Relaxed structures: BaSrTi2O6

In BaSrTi2O6, every Ti atom was replaced by Zr or Hf. Each began in the structure of BaSrTi2O6, and the atoms and the lattice relaxed within its symmetry.

BaSrZr2O6 (R3m), unstable to distortion according to a learned potential, relaxed in PBE (GPAW):
{"group": "R3m", "cell": {"a": 5.931, "c": 14.561}, "sites": [["Ba", "3a", 0, 0, 0.4996], ["O", "9b", 0.1674, 0.3347, 0.3288], ["O", "9b", 0.1692, 0.3384, 0.8269], ["Sr", "3a", 0, 0, 0.0074], ["Zr", "3a", 0, 0, 0.2487], ["Zr", "3a", 0, 0, 0.7484]]}

BaSrHf2O6 (R3m), held on the lattice of BaSrTi2O6, relaxed in PBE (GPAW) (doubtful):
{"group": "R3m", "cell": {"a": 5.663, "c": 13.961}, "sites": [["Ba", "3a", 0, 0, 0.5029], ["Hf", "3a", 0, 0, 0.2529], ["Hf", "3a", 0, 0, 0.7529], ["O", "9b", 0.1667, 0.3334, 0.8362], ["O", "9b", 0.1667, 0.3334, 0.3362], ["Sr", "3a", 0, 0, 0.0029]]}
